Relaxed structures: Ag2AuCu5

The Au and Ag atoms of Ag2AuCu5 were arranged in different patterns on the sites that they share. All patterns used one cell of 16 atoms with 6 of these sites, and the atoms and the lattice relaxed.

Ag2AuCu5 (Cmmm), relaxed in r2SCAN (VASP):
{"group": "Cmmm", "cell": {"a": 7.416, "b": 7.717, "c": 3.85}, "sites": [["Ag", "4j", 0, 0.2369, 0.5], ["Au", "2b", 0, 0.5, 0], ["Cu", "2a", 0, 0, 0], ["Cu", "4e", 0.25, 0.25, 0], ["Cu", "4h", 0.2498, 0, 0.5]]}

Ag2AuCu5 (Cmmm), relaxed in PBEsol (VASP):
{"group": "Cmmm", "cell": {"a": 7.403, "b": 7.637, "c": 3.81}, "sites": [["Ag", "4j", 0, 0.2375, 0.5], ["Au", "2b", 0, 0.5, 0], ["Cu", "2a", 0, 0, 0], ["Cu", "4e", 0.25, 0.25, 0], ["Cu", "4h", 0.2498, 0, 0.5]]}

Ag2AuCu5 (Immm), relaxed in PBEsol (VASP):
{"group": "Immm", "cell": {"a": 7.418, "b": 7.562, "c": 7.67}, "sites": [["Ag", "4h", 0, 0.2464, 0.5], ["Ag", "4i", 0, 0, 0.2389], ["Au", "4j", 0, 0.5, 0.2412], ["Cu", "4e", 0.2489, 0, 0], ["Cu", "4f", 0.246, 0.5, 0], ["Cu", "4g", 0, 0.2503, 0], ["Cu", "8k", 0.25, 0.25, 0.25]]}

Ag2AuCu5 (Imma), relaxed in PBEsol (VASP):
{"group": "Imma", "cell": {"a": 7.463, "b": 7.56, "c": 7.627}, "sites": [["Ag", "4b", 0, 0, 0.5], ["Ag", "4e", 0, 0.25, 0.2406], ["Au", "4e", 0, 0.25, 0.7616], ["Cu", "4a", 0, 0, 0], ["Cu", "8g", 0.25, 0.0003, 0.75], ["Cu", "8i", 0.248, 0.25, 0.0002]]}

Ag2AuCu5 (Amm2), relaxed in r2SCAN (VASP):
{"group": "Amm2", "cell": {"a": 3.832, "b": 7.45, "c": 7.705}, "sites": [["Ag", "2a", 0, 0, 0.4974], ["Ag", "2b", 0.5, 0, 0.2404], ["Au", "2b", 0.5, 0, 0.7615], ["Cu", "2a", 0, 0, 0.0005], ["Cu", "4d", 0, 0.2488, 0.749], ["Cu", "4e", 0.5, 0.2475, 0.0011]]}

Ag2AuCu5 (Amm2), relaxed in PBEsol (VASP):
{"group": "Amm2", "cell": {"a": 3.798, "b": 7.425, "c": 7.628}, "sites": [["Ag", "2a", 0, 0, 0.4976], ["Ag", "2b", 0.5, 0, 0.2406], ["Au", "2b", 0.5, 0, 0.761], ["Cu", "2a", 0, 0, 0.0005], ["Cu", "4d", 0, 0.249, 0.7491], ["Cu", "4e", 0.5, 0.248, 0.001]]}
